Tetragonal Al5P4Sb from first principles

Al5P4Sb was derived from In5P4Sb (I-4m2; itself made from InP by substitution) by replacing In by Al.

Our DFT code relaxed the cell in r2SCAN, with our DFT code's soft PAW datasets, plane waves to 500 eV, Gaussian smearing of 0.02 eV. That geometry also served for the hybrid HSE06 (our DFT code).

Computing times, on virtual CPUs of a shared AMD EPYC server
Method | k-points | One run
r2SCAN (our DFT code) | 7×7×7 | 81 s on 1 CPU
SCAN (VASP) | 7×7×7 | not given
HSE06 (our DFT code) | 4×4×4 | 47 s on 2 CPUs
HISS (our DFT code) | 4×4×4 | 58 s on 2 CPUs
One run is the wall time to compute the 10-atom cell from scratch, at fixed geometry with those k-points, plus any analysis of its bands, orbitals and charges, which differs between methods.

Spin-orbit coupling is left out of the properties listed below, though the crystal holds Sb. The formation energy's elemental references include orthorhombic P. For the thermal conductivity, force constants were fitted to randomly displaced supercells, with k-meshes of their own, for the phonons' Boltzmann equation with three-phonon, four-phonon and isotope scattering. The crystal is perfect, ordered and at its 0 K volume, and conduction and scattering by electrons are left out. With r2SCAN or PBEsol, half of about 90 measured crystals came within a fifth and nine in ten within a factor of 2, not counting the softest and most anharmonic, for which no value is given. A random alloy can conduct several times less than an ordered one, and tens of times less if its masses differ widely. A learned potential lacks long-range dipole forces, and is typically 10 to 25% from DFT.

The crystal is tetragonal (I-4m2). Its primitive cell in extended XYZ format, in Å:
10
Lattice="0 -3.9715 0 -3.9715 0 0 1.9857 -1.9857 -14.0259" pbc="T T T"
P 0 -1.986 -10.02
P -1.986 -3.971 -12.691
P -1.986 -3.971 -1.335
P 0 -1.986 -4.006
Al 0 -3.971 -5.345
Al -1.986 -1.986 -8.681
Al 0 -3.971 -11.357
Al 0 0 0
Al -1.986 -1.986 -2.669
Sb -1.986 -3.971 -7.013

At 0 K, r2SCAN finds no imaginary vibration at the zone centre.

Band gap (eV): r2SCAN gives 0.99, HSE06 gives 1.31
Formation energy (eV/atom): r2SCAN gives −0.607
Volume per atom (Å³): r2SCAN gives 22.12
Mean lattice thermal conductivity at 300 K (W/(m K)): r2SCAN gives 35.3

In r2SCAN the gap is indirect; the valence edge is mainly Sb p and Al p; the conduction edge is mainly Al p and P s. PBEsol in our DFT code disagrees on the band gap, giving 0.60 eV. Local-orbital PBEsol in the program SIESTA disagrees on the band gap, giving 0.61 eV.